Relaxed structures: CsRbCa2Bi2

In CsRbCa2Bi2, a fraction x of the Rb atoms was replaced by K. Every composition used one cell of 12 atoms with 2 of these sites, and the atoms and the lattice relaxed.

CsRbCa2Bi2 (P4mm), relaxed in HSE06 (our DFT code):
{"group": "P4mm", "cell": {"a": 5.496, "c": 8.86}, "sites": [["Bi", "1a", 0, 0, 0.4417], ["Bi", "1b", 0.5, 0.5, 0.8307], ["Ca", "2c", 0, 0.5, 0.6358], ["Cs", "1a", 0, 0, 0.0006], ["Rb", "1b", 0.5, 0.5, 0.2761]]}

CsRbCa2Bi2 (P4mm), relaxed in LDA (VASP):
{"group": "P4mm", "cell": {"a": 5.348, "c": 8.519}, "sites": [["Bi", "1a", 0, 0, 0.4388], ["Bi", "1b", 0.5, 0.5, 0.8347], ["Ca", "2c", 0, 0.5, 0.6361], ["Cs", "1a", 0, 0, 0.9997], ["Rb", "1b", 0.5, 0.5, 0.2753]]}

Cs2KRbCa4Bi4 (I4mm), relaxed in PBEsol (our DFT code):
{"group": "I4mm", "cell": {"a": 7.664, "c": 17.302}, "sites": [["Bi", "2a", 0, 0, 0.4158], ["Bi", "2a", 0, 0, 0.9184], ["Bi", "4b", 0, 0.5, 0.2194], ["Ca", "8c", 0.2497, 0.2497, 0.8178], ["Cs", "4b", 0, 0.5, 0.5], ["K", "2a", 0, 0, 0.1398], ["Rb", "2a", 0, 0, 0.6367]]}

Cs2KRbCa4Bi4 (I4mm), relaxed in r2SCAN (our DFT code):
{"group": "I4mm", "cell": {"a": 7.755, "c": 17.549}, "sites": [["Bi", "2a", 0, 0, 0.4142], ["Bi", "2a", 0, 0, 0.9169], ["Bi", "4b", 0, 0.5, 0.2207], ["Ca", "8c", 0.2497, 0.2497, 0.8177], ["Cs", "4b", 0, 0.5, 0.0007], ["K", "2a", 0, 0, 0.1398], ["Rb", "2a", 0, 0, 0.6361]]}

Cs2KRbCa4Bi4 (I4mm), relaxed in LDA (VASP):
{"group": "I4mm", "cell": {"a": 7.548, "c": 16.942}, "sites": [["Bi", "2a", 0, 0, 0.4169], ["Bi", "2a", 0, 0, 0.9196], ["Bi", "4b", 0, 0.5, 0.2187], ["Ca", "8c", 0.2496, 0.2496, 0.8179], ["Cs", "4b", 0, 0.5, 0.4998], ["K", "2a", 0, 0, 0.1392], ["Rb", "2a", 0, 0, 0.6364]]}

CsKCa2Bi2 (P4mm), relaxed in PBEsol (our DFT code):
{"group": "P4mm", "cell": {"a": 5.407, "c": 8.605}, "sites": [["Bi", "1a", 0, 0, 0.8361], ["Bi", "1b", 0.5, 0.5, 0.4371], ["Ca", "2c", 0, 0.5, 0.6355], ["Cs", "1b", 0.5, 0.5, 0], ["K", "1a", 0, 0, 0.2765]]}

CsKCa2Bi2 (P4mm), relaxed in r2SCAN (our DFT code):
{"group": "P4mm", "cell": {"a": 5.472, "c": 8.721}, "sites": [["Bi", "1a", 0, 0, 0.4398], ["Bi", "1b", 0.5, 0.5, 0.8331], ["Ca", "2c", 0, 0.5, 0.6352], ["Cs", "1a", 0, 0, 0.0015], ["K", "1b", 0.5, 0.5, 0.2759]]}

CsKCa2Bi2 (P4mm), relaxed in LDA (VASP):
{"group": "P4mm", "cell": {"a": 5.325, "c": 8.427}, "sites": [["Bi", "1a", 0, 0, 0.4358], ["Bi", "1b", 0.5, 0.5, 0.8385], ["Ca", "2c", 0, 0.5, 0.6357], ["Cs", "1a", 0, 0, 0.9994], ["K", "1b", 0.5, 0.5, 0.2755]]}
